Computed properties of CdSi4 (Fmmm)

CdSi4 was built from AuSi4 (Aea2; itself made from AuSn4 by substitution) by replacing Au by Cd.

How was it computed?
The geometry is from PBEsol (420 eV cutoff) under symmetry constraints. Values from the machine-learned potential PET-MAD-S 1.6 follow a separate relaxation.

Computing times, on virtual CPUs of a shared Intel Xeon (Granite Rapids) server
Method | k-points | One run
PBEsol | 6×6×6 | 72 s on 1 CPU
r2SCAN+SOC | 6×6×6 | 5.6 min on 2 CPUs
PET-MAD-S 1.6 | n/a | under 1 s on 1 CPU
One run is the wall time to compute the 10-atom cell from scratch, at fixed geometry with those k-points, plus any analysis of its bands, orbitals and charges, which differs between methods.

An atom moved by 0.8 Å as the cell relaxed, so its bonds may not be those that it was built with. The cell's proportions changed by 48% as it relaxed. The density of states is a broadened average over interpolated bands, and can be 20% or more from the value at the Fermi level itself.

Where are the atoms?
The crystal is orthorhombic (Fmmm). Its 10-atom cell in fractional coordinates:
a, b, c = 5.939, 6.903, 6.903 Å; α, β, γ = 40.93°, 90°, 90°
Si 0.1987 0.6511 0.6511
Si 0.8013 0.6511 0.6511
Si 0.3013 0.1511 0.1511
Si 0.6987 0.1511 0.1511
Si 0.3013 0.8328 0.8328
Si 0.6987 0.8328 0.8328
Si 0.1987 0.3328 0.3328
Si 0.8013 0.3328 0.3328
Cd 0 0.992 0.992
Cd 0.5 0.492 0.492

What does the calculation predict?
Formation energy (eV/atom): PBEsol gives 0.285, PET-MAD-S 1.6 gives 0.387
Volume per atom (Å³): PBEsol gives 18.54, PET-MAD-S 1.6 gives 18.84
Bulk modulus (GPa): PET-MAD-S 1.6 gives 76
Density of states within 0.4 eV of E_F (states/eV per atom): PBEsol gives 0.32

It has no band gap in PBEsol.

What is known of its stability?
At 0 K, PBEsol finds no imaginary vibration at the zone centre. In PBEsol it is unstable against its elements.